Rh2ZnGa (P4/mmm)

This crystal was derived from Rh2ZnAl (P4/mmm) by replacing Al by Ga.

Method
We optimised the atoms and lattice with plane-wave r2SCAN in our DFT code, keeping the symmetry. We then ran RPA@r2SCAN (VASP) on the result. For comparison we relaxed it with the hybrid HSE06 (our DFT code) and PBEsol (our DFT code).

Computing times, on virtual CPUs of a shared AMD EPYC server
Method | k-points | One run
r2SCAN (our DFT code) | 13×13×7 | 32 s on 1 CPU
PBEsol (our DFT code) | 13×13×7 | 22 s on 1 CPU
r2SCAN+D3(BJ) (our DFT code) | 13×13×7 | 20 s on 1 CPU
HSE06 (our DFT code) | 11×11×6 | 34 s on 4 CPUs
HSE12s (our DFT code) | 11×11×6 | 40 s on 4 CPUs
RPA@r2SCAN (VASP) | n/a | not given
PBEsol+DMFT (w2dynamics) | 20×20×10 | not given
One run is the wall time to compute the 4-atom cell from scratch, at fixed geometry with those k-points, plus any analysis of its bands, orbitals and charges, which differs between methods. The RPA's time for a cell covers about twenty starts of its program, on the primitive cell and several k-meshes, which count as one run. DMFT's k-points and times are for primitive cells, which can have fewer atoms, and one run covers its bands and all the iterations of its loop.

The RPA's numerical error is about 5 meV per atom in a crystal with a clear gap and 15 in one without, or at times three times that, so it doesn't resolve smaller differences. HSE06 tends to make a metal's bands too wide and its moments too large, so a GGA is often nearer to measurement. The density of states is a broadened average over interpolated bands, and can be 20% or more from the value at the Fermi level itself.

Structure
data_Rh2ZnGa
_symmetry_space_group_name_H-M 'P4/mmm'
_symmetry_Int_Tables_number 123
_cell_length_a 2.988
_cell_length_b 2.988
_cell_length_c 5.984
_cell_angle_alpha 90
_cell_angle_beta 90
_cell_angle_gamma 90
loop_
_atom_site_label
_atom_site_fract_x
_atom_site_fract_y
_atom_site_fract_z
Ga1 0.5 0.5 0.5
Zn1 0.5 0.5 0
Rh1 0 0 0.2552

Properties
Formation energy (eV/atom): r2SCAN gives −0.662, HSE06 gives −0.827, PBEsol gives −0.617, RPA@r2SCAN gives −0.649
Volume per atom (Å³): r2SCAN gives 13.36, HSE06 gives 13.38, PBEsol gives 13.22
Bulk modulus (GPa): HSE06 gives 201, PBEsol gives 209
Density of states at E_F (states/eV per atom): r2SCAN gives 0.26, HSE06 gives 0.22, PBEsol gives 0.28
Shear modulus (GPa): HSE06 gives 96, PBEsol gives 95
Debye temperature from elasticity (K): HSE06 gives 421, PBEsol gives 420

It has no band gap in r2SCAN, and the states at the Fermi level are mainly Rh d. It has none in HSE06 or HSE12s either. Dynamical mean-field theory (PBEsol+DMFT in w2dynamics; U = 4.5 eV and J = 0.67 eV on Rh d) describes the paramagnet at 600 K. Such results depend on U and J. The paramagnet is a Fermi liquid. It has a mass enhancement of 1.1 and no large unscreened d moment.

Stability
At 0 K, r2SCAN finds no imaginary vibration at the zone centre.